Tetragonal Co2In3Cu2 from first principles

This crystal was built from Co2Ag3Cu2 (Immm; itself made from Ag by substitution) by replacing Ag by In.

Method
Structure relaxed by PBEsol in the program VASP. Relaxed separately: the machine-learned potential PET-OMat-S.

Computing times, on virtual CPUs of a shared Intel Xeon server
Method | k-points | One run
PBEsol (VASP) | 14×14×14 | 6.3 min on 16 CPUs
PET-OMat-S | n/a | under 1 s on 1 CPU
One run is the wall time to compute the 7-atom cell from scratch, at fixed geometry with those k-points, plus any analysis of its bands, orbitals and charges, which differs between methods.

A machine-learned potential finds that this structure, once disturbed, distorts and gains at least 34 meV per atom. The density of states is a broadened average over interpolated bands, and can be 20% or more from the value at the Fermi level itself. The spins were started parallel, and another order may lie lower.

Properties
Method | Formation energy (eV/atom) | Spin moment per atom (μB) | Volume per atom (Å³) | Density of states at E_F (states/eV per atom)
PBEsol | 0.192 | 0.04 | 15.93 | 0.89
PET-OMat-S | 0.208 | n/a | 16.75 | n/a

It has no band gap in PBEsol, and the states at the Fermi level are mainly Co d.

Stability
At 0 K, PET-OMat-S finds it unstable against strain. In PBEsol it is unstable against its elements.

Structure
The crystal is tetragonal (I4/mmm). Its primitive cell in JSON:
{"lattice_angstrom": [[-2.9795, 0.0, 0.0], [0.0, 2.9795, 0.0], [1.4897, -1.4897, -12.5579]], "species": ["Co", "Co", "Cu", "Cu", "In", "In", "In"], "fractional": [[0.8273, 0.8273, 0.6546], [0.1727, 0.1727, 0.3454], [0.2751, 0.2751, 0.5501], [0.7249, 0.7249, 0.4499], [0.0, 0.0, 0.0], [0.3898, 0.3898, 0.7795], [0.6102, 0.6102, 0.2205]]}